Relaxed structures: Hf3ZrO8

A uniaxial stress strained Hf3ZrO8 along [001]. Positive strain is tensile. The atoms and the rest of the lattice relaxed, so that the only stress is the imposed one.

Hf3ZrO8 (P-42m), -0.5% uniaxial strain along [001], relaxed in PBE (VASP):
{"group": "P-42m", "cell": {"a": 5.09, "c": 5.216}, "sites": [["Hf", "1a", 0, 0, 0], ["Hf", "2f", 0, 0.5, 0.5], ["O", "4n", 0.2477, 0.2477, 0.8029], ["O", "4n", 0.2514, 0.2514, 0.305], ["Zr", "1d", 0.5, 0.5, 0]]}

Hf3ZrO8 (P-42m), +0.5% uniaxial strain along [001], relaxed in PBE (VASP):
{"group": "P-42m", "cell": {"a": 5.085, "c": 5.268}, "sites": [["Hf", "1a", 0, 0, 0], ["Hf", "2f", 0, 0.5, 0.5], ["O", "4n", 0.2478, 0.2478, 0.8058], ["O", "4n", 0.2512, 0.2512, 0.3079], ["Zr", "1d", 0.5, 0.5, 0]]}

Hf3ZrO8 (P-42m), +1% uniaxial strain along [001], relaxed in PBE (VASP):
{"group": "P-42m", "cell": {"a": 5.083, "c": 5.294}, "sites": [["Hf", "1a", 0, 0, 0], ["Hf", "2f", 0, 0.5, 0.5], ["O", "4n", 0.2478, 0.2478, 0.8073], ["O", "4n", 0.2511, 0.2511, 0.3093], ["Zr", "1d", 0.5, 0.5, 0]]}

Hf3ZrO8 (P-42m), +1% uniaxial strain along [001], other dimensions held, relaxed in PBE (VASP):
{"group": "P-42m", "cell": {"a": 5.087, "c": 5.294}, "sites": [["Hf", "1a", 0, 0, 0], ["Hf", "2f", 0, 0.5, 0.5], ["O", "4n", 0.2478, 0.2478, 0.8075], ["O", "4n", 0.2512, 0.2512, 0.3096], ["Zr", "1d", 0.5, 0.5, 0]]}
